Relaxed structures: FeCoTe2

Biaxial strain was applied to a sheet of FeCoTe2 in its plane. Positive strain is tensile. Only the atoms relaxed in the strained cells.

A sheet of FeCoTe2, relaxed in PBEsol (Quantum ESPRESSO) (doubtful):
4
Lattice="3.767 0 0 0 3.767 0 0 0 16.1608" pbc="T T F"
Te 0 1.884 6.494
Co 0 0 8.08
Fe 1.884 1.884 8.08
Te 1.884 0 9.667

A sheet of FeCoTe2, +0.75% biaxial strain in its plane, relaxed in PBEsol (Quantum ESPRESSO) (doubtful):
4
Lattice="3.7906 0 0 0 3.7906 0 0 0 16.1608" pbc="T T F"
Te 0 1.895 6.506
Co 0 0 8.08
Fe 1.895 1.895 8.08
Te 1.895 0 9.654

A sheet of FeCoTe2, +1.5% biaxial strain in its plane, relaxed in PBEsol (Quantum ESPRESSO) (doubtful):
4
Lattice="3.8188 0 0 0 3.8188 0 0 0 16.1608" pbc="T T F"
Te 0 1.909 6.521
Co 0 0 8.08
Fe 1.909 1.909 8.08
Te 1.909 0 9.639

A sheet of FeCoTe2, +2.25% biaxial strain in its plane, relaxed in PBEsol (Quantum ESPRESSO) (doubtful):
4
Lattice="3.847 0 0 0 3.847 0 0 0 16.1608" pbc="T T F"
Te 0 1.923 6.536
Co 0 0 8.08
Fe 1.923 1.923 8.08
Te 1.923 0 9.624
